Relaxed structures: IrPd2Zn5

Films of IrPd2Zn5 with (100) faces were cut to different thicknesses. Each has the bulk's composition, and bare surfaces. Indices refer to the conventional cell of the ordered crystal (I4/mmm). On the tetragonal axes of the simpler crystal in which Zn and Ir aren't told apart, (100) is of the type {110}. The in-plane lattice was held at the bulk's, and all atoms relaxed.

The (100) surface of IrPd2Zn5 (I4/mmm), 3.9 Å film, relaxed in r2SCAN:
16
Lattice="14.5057 0 0 0 3.9034 0 0 0 14.939" pbc="T T F"
Zn 0 1.952 5.638
Zn 2.315 0 6.061
Zn 12.191 0 6.061
Pd 3.987 1.952 6.543
Pd 10.518 1.952 6.543
Zn 5.7 0 6.95
Zn 8.805 0 6.95
Ir 0 0 7.089
Ir 7.253 1.952 7.85
Zn 1.553 1.952 7.989
Zn 12.953 1.952 7.989
Pd 3.266 0 8.396
Pd 11.24 0 8.396
Zn 4.938 1.952 8.878
Zn 9.568 1.952 8.878
Zn 7.253 0 9.301

The (100) surface of IrPd2Zn5 (I4/mmm), 5.8 Å film, relaxed in r2SCAN:
24
Lattice="14.5057 0 0 0 3.9034 0 0 0 16.8781" pbc="T T F"
Zn 5.588 0 6.24
Zn 8.918 0 6.24
Pd 3.816 1.952 6.453
Pd 10.689 1.952 6.453
Zn 2.002 0 6.586
Zn 12.504 0 6.586
Ir 7.253 1.952 6.675
Zn 0 1.952 6.757
Ir 0 0 8.439
Pd 3.795 0 8.439
Zn 7.253 0 8.439
Pd 10.71 0 8.439
Zn 2.048 1.952 8.439
Zn 5.438 1.952 8.439
Zn 9.068 1.952 8.439
Zn 12.458 1.952 8.439
Zn 0 1.952 10.121
Ir 7.253 1.952 10.203
Zn 2.002 0 10.292
Zn 12.504 0 10.292
Pd 3.816 1.952 10.425
Pd 10.689 1.952 10.425
Zn 5.588 0 10.638
Zn 8.918 0 10.638

The (100) surface of IrPd2Zn5 (I4/mmm), 7.8 Å film, relaxed in r2SCAN:
32
Lattice="14.5057 0 0 0 3.9034 0 0 0 18.8171" pbc="T T F"
Zn 2.227 0 6.389
Zn 5.743 0 6.393
Zn 8.763 0 6.393
Zn 12.279 0 6.389
Zn 0 1.952 6.416
Pd 4.066 1.952 6.483
Pd 10.44 1.952 6.483
Ir 7.253 1.952 7.022
Ir 0 0 7.949
Zn 2.001 1.952 8.142
Zn 12.504 1.952 8.142
Pd 3.806 0 8.424
Pd 10.699 0 8.424
Zn 5.464 1.952 8.781
Zn 9.041 1.952 8.781
Zn 7.253 0 8.857
Zn 1.789 0 10.036
Zn 12.717 0 10.036
Zn 0 1.952 9.96
Pd 3.446 1.952 10.393
Pd 11.059 1.952 10.393
Zn 5.252 0 10.675
Zn 9.254 0 10.675
Ir 7.253 1.952 10.868
Ir 0 0 11.795
Pd 3.187 0 12.334
Pd 11.319 0 12.334
Zn 7.253 0 12.401
Zn 1.51 1.952 12.424
Zn 5.026 1.952 12.428
Zn 9.48 1.952 12.428
Zn 12.996 1.952 12.424

The (100) surface of IrPd2Zn5 (I4/mmm), 9.7 Å film, relaxed in r2SCAN:
40
Lattice="14.5057 0 0 0 3.9034 0 0 0 20.7561" pbc="T T F"
Zn 5.528 0 6.339
Zn 8.977 0 6.339
Pd 3.695 1.952 6.422
Pd 10.81 1.952 6.422
Zn 1.912 0 6.475
Zn 12.593 0 6.475
Zn 0 1.952 6.692
Ir 7.253 1.952 6.738
Pd 3.631 0 8.392
Pd 10.874 0 8.392
Zn 1.895 1.952 8.42
Zn 5.376 1.952 8.417
Zn 9.129 1.952 8.417
Zn 12.611 1.952 8.42
Ir 0 0 8.475
Zn 7.253 0 8.461
Zn 1.88 0 10.378
Zn 5.418 0 10.378
Zn 9.088 0 10.378
Zn 12.626 0 10.378
Zn 0 1.952 10.378
Pd 3.685 1.952 10.378
Ir 7.253 1.952 10.378
Pd 10.821 1.952 10.378
Ir 0 0 12.281
Zn 7.253 0 12.295
Zn 1.895 1.952 12.336
Zn 5.376 1.952 12.339
Zn 9.129 1.952 12.339
Zn 12.611 1.952 12.336
Pd 3.631 0 12.364
Pd 10.874 0 12.364
Ir 7.253 1.952 14.018
Zn 0 1.952 14.064
Zn 1.912 0 14.281
Zn 12.593 0 14.281
Pd 3.695 1.952 14.334
Pd 10.81 1.952 14.334
Zn 5.528 0 14.417
Zn 8.977 0 14.417
